Relaxed structures: YSeF

In YSeF, a fraction x of the Se atoms was replaced by Te. Every composition used one cell of 12 atoms with 4 of these sites, and the atoms and the lattice relaxed.

YSeF (C2/m), relaxed in r2SCAN:
{"group": "C2/m", "cell": {"a": 7.021, "b": 4.054, "c": 9.241, "beta": 104.67}, "sites": [["F", "4i", 0.1773, 0.5, 0.0319], ["Se", "4i", 0.107, 0, 0.3211], ["Y", "2a", 0, 0, 0], ["Y", "2d", 0, 0.5, 0.5]]}

YSeF (C2/m), relaxed in PBEsol:
{"group": "C2/m", "cell": {"a": 6.94, "b": 4.009, "c": 9.191, "beta": 104.57}, "sites": [["F", "4i", 0.179, 0.5, 0.037], ["Se", "4i", 0.1069, 0, 0.3206], ["Y", "2a", 0, 0, 0], ["Y", "2d", 0, 0.5, 0.5]]}

YSeF (C2/m), relaxed in r2SCAN+D3(BJ)-ATM:
{"group": "C2/m", "cell": {"a": 6.996, "b": 4.04, "c": 9.214, "beta": 104.66}, "sites": [["F", "4i", 0.1779, 0.5, 0.0337], ["Se", "4i", 0.1069, 0, 0.3208], ["Y", "2a", 0, 0, 0], ["Y", "2d", 0, 0.5, 0.5]]}

Y4TeSe3F4 (Cm), relaxed in PBEsol:
{"group": "Cm", "cell": {"a": 18.39, "b": 4.033, "c": 6.977, "beta": 97.56}, "sites": [["F", "2a", 0.0092, 0.5, 0.8405], ["F", "2a", 0.0183, 0, 0.3372], ["F", "2a", 0.4772, 0, 0.165], ["F", "2a", 0.4864, 0.5, 0.6587], ["Se", "2a", 0.1632, 0.5, 0.5486], ["Se", "2a", 0.3378, 0.5, 0.9415], ["Se", "2a", 0.345, 0, 0.4531], ["Te", "2a", 0.1569, 0, 0.0546], ["Y", "2a", 0.0035, 0.5, 0.5013], ["Y", "2a", 0.2514, 0, 0.7414], ["Y", "2a", 0.2589, 0.5, 0.2589], ["Y", "2a", 0.4922, 0.5, 0.9991]]}

Y2TeSeF2 (C2/m), relaxed in PBEsol:
{"group": "C2/m", "cell": {"a": 18.868, "b": 4.053, "c": 7.01, "beta": 98.1}, "sites": [["F", "4i", 0.2284, 0, 0.9184], ["F", "4i", 0.2491, 0, 0.5891], ["Se", "4i", 0.0852, 0.5, 0.6987], ["Te", "4i", 0.0986, 0, 0.2044], ["Y", "2b", 0, 0.5, 0], ["Y", "2c", 0, 0, 0.5], ["Y", "4i", 0.2387, 0.5, 0.7482]]}

Y2TeSeF2 (C2/m), relaxed in r2SCAN+D3(BJ)-ATM:
{"group": "C2/m", "cell": {"a": 18.905, "b": 4.086, "c": 7.081, "beta": 97.84}, "sites": [["F", "4i", 0.2314, 0.5, 0.4172], ["F", "4i", 0.2455, 0.5, 0.0856], ["Se", "4i", 0.085, 0, 0.1977], ["Te", "4i", 0.0986, 0.5, 0.7028], ["Y", "2b", 0, 0.5, 0], ["Y", "2c", 0, 0, 0.5], ["Y", "4i", 0.2387, 0, 0.2477]]}

Y4Te3SeF4 (Cm), relaxed in PBEsol:
{"group": "Cm", "cell": {"a": 19.264, "b": 4.076, "c": 7.05, "beta": 97.23}, "sites": [["F", "2a", 0.0057, 0, 0.3385], ["F", "2a", 0.0158, 0.5, 0.8321], ["F", "2a", 0.4803, 0.5, 0.6625], ["F", "2a", 0.4902, 0, 0.159], ["Se", "2a", 0.3406, 0, 0.4521], ["Te", "2a", 0.1543, 0.5, 0.5476], ["Te", "2a", 0.1614, 0, 0.0584], ["Te", "2a", 0.3462, 0.5, 0.9471], ["Y", "2a", 0.0033, 0, 0.9986], ["Y", "2a", 0.2515, 0, 0.7438], ["Y", "2a", 0.2583, 0.5, 0.2629], ["Y", "2a", 0.4925, 0, 0.4973]]}

YTeF (C2/m), relaxed in r2SCAN:
{"group": "C2/m", "cell": {"a": 7.192, "b": 4.156, "c": 10.115, "beta": 103.69}, "sites": [["F", "4i", 0.1723, 0.5, 0.0168], ["Te", "4i", 0.1043, 0, 0.313], ["Y", "2a", 0, 0, 0], ["Y", "2d", 0, 0.5, 0.5]]}

YTeF (C2/m), relaxed in r2SCAN+D3(BJ)-ATM:
{"group": "C2/m", "cell": {"a": 7.163, "b": 4.14, "c": 10.084, "beta": 103.68}, "sites": [["F", "4i", 0.173, 0.5, 0.0187], ["Te", "4i", 0.1041, 0, 0.3125], ["Y", "2a", 0, 0, 0], ["Y", "2d", 0, 0.5, 0.5]]}
